Relaxed structures: CoCuSi2

The amount of Pt in CoCuSi2 was varied, by putting it in place of one Co atom in cells of 32 and 16 atoms. In each cell the atoms and the lattice relaxed.

CoCuSi2 (Pmc21), relaxed in PBEsol:
{"group": "Pmc2_1", "cell": {"a": 3.327, "b": 5.646, "c": 5.178}, "sites": [["Co", "2a", 0, 0.0655, 0.5115], ["Cu", "2b", 0.5, 0.4363, 0.4956], ["Si", "2a", 0, 0.3111, 0.1717], ["Si", "2b", 0.5, 0.1461, 0.8212]]}

CoCuSi2 (Pmc21), relaxed in r2SCAN:
{"group": "Pmc2_1", "cell": {"a": 3.33, "b": 5.695, "c": 5.18}, "sites": [["Co", "2a", 0, 0.0633, 0.5097], ["Cu", "2b", 0.5, 0.4378, 0.4969], ["Si", "2a", 0, 0.3083, 0.1714], ["Si", "2b", 0.5, 0.1487, 0.822]]}

Pt substituting for Co in CoCuSi2 (Pmc21), 12.5% Pt, relaxed in PBEsol:
32
Lattice="0 5.646 5.1796 0 -5.6395 5.1725 6.7942 0.0032 5.1761" pbc="T T T"
Pt 0 0.364 2.625
Si 0 -1.912 3.579
Si 1.748 0.869 4.32
Cu 1.701 3.174 5.127
Cu 1.749 -2.441 5.166
Co 0 -0.358 5.246
Co 3.396 -0.365 5.237
Co 0 5.281 5.215
Si 0 -3.801 5.933
Si 0 1.784 6.065
Si 3.413 1.768 6.083
Si 5.004 -0.89 6.805
Si 1.695 -0.781 6.841
Si 1.79 4.753 6.808
Cu 5.077 -3.187 7.744
Cu 1.715 -3.145 7.733
Cu 1.717 2.456 7.747
Cu 5.079 2.498 7.737
Co 3.396 -5.267 7.83
Co 0 0.391 7.823
Co 3.398 0.376 7.833
Si 0 -1.743 8.631
Si 3.402 -1.751 8.65
Si 3.392 3.892 8.654
Si 5.086 -4.852 9.417
Si 1.708 0.791 9.42
Si 5.046 0.872 9.496
Cu 5.045 -2.437 10.342
Cu 5.093 3.177 10.303
Co 3.398 -0.362 10.413
Si 3.381 1.771 11.259
Si 5.099 -0.777 12.017

Pt substituting for Co in CoCuSi2 (Pmc21), 12.5% Pt, relaxed in r2SCAN:
32
Lattice="0 5.702 5.1894 0 -5.6948 5.1816 6.7908 0.0036 5.1855" pbc="T T T"
Pt 0 0.353 2.619
Si 0 -1.913 3.593
Si 1.743 0.894 4.331
Cu 1.7 3.197 5.147
Cu 1.748 -2.477 5.181
Co 0 -0.351 5.249
Co 3.394 -0.355 5.237
Co 0 5.348 5.209
Si 0 -3.859 5.941
Si 0 1.78 6.074
Si 3.412 1.767 6.093
Si 4.998 -0.91 6.818
Si 1.793 4.789 6.822
Si 1.695 -0.809 6.857
Co 3.399 -5.329 7.834
Cu 1.715 -3.166 7.757
Cu 5.076 -3.205 7.764
Co 0 0.379 7.825
Co 3.392 0.369 7.838
Cu 1.715 2.493 7.768
Cu 5.076 2.532 7.76
Si 0 -1.743 8.645
Si 3.401 -1.748 8.665
Si 3.39 3.951 8.669
Si 5.083 -4.878 9.435
Si 1.708 0.821 9.439
Si 5.048 0.898 9.517
Cu 5.091 3.2 10.333
Cu 5.042 -2.473 10.367
Co 3.397 -0.352 10.422
Si 3.379 1.77 11.278
Si 5.096 -0.806 12.043

Pt substituting for Co in CoCuSi2 (Pmc21), 25% Pt, relaxed in PBEsol:
16
Lattice="-3.4245 -0.003 -5.2137 3.4245 -0.003 -5.2137 3.4245 -5.671 -0.0033" pbc="T T T"
Pt 3.424 -5.305 -7.783
Cu 1.712 -3.177 -7.847
Si 0 -1.914 -6.834
Si 1.669 -4.82 -6.085
Si 5.18 -4.82 -6.085
Cu -1.776 -2.481 -5.252
Cu 1.776 -2.481 -5.252
Co 0 -0.375 -5.166
Co 3.424 -0.361 -5.16
Si 0 -3.803 -4.414
Si 3.424 -3.914 -4.304
Si -1.618 -0.877 -3.58
Si 1.618 -0.877 -3.58
Cu 1.713 -3.174 -2.634
Co 3.424 -5.289 -2.541
Si 0 -1.744 -1.716

Pt substituting for Co in CoCuSi2 (Pmc21), 25% Pt, relaxed in r2SCAN:
16
Lattice="-3.4245 -0.0043 -5.2222 3.4245 -0.0043 -5.2222 3.4245 -5.7307 -0.0046" pbc="T T T"
Cu 1.71 -3.199 -7.851
Pt 3.425 -5.377 -7.808
Si 0 -1.916 -6.835
Si 1.675 -4.854 -6.095
Si 5.174 -4.854 -6.095
Cu -1.775 -2.52 -5.251
Cu 1.775 -2.52 -5.251
Co 0 -0.368 -5.177
Co 3.425 -0.35 -5.187
Si 0 -3.871 -4.426
Si 3.425 -3.974 -4.314
Si -1.618 -0.902 -3.585
Si 1.618 -0.902 -3.585
Co 3.425 -5.362 -2.56
Cu 1.715 -3.195 -2.629
Si 0 -1.745 -1.722
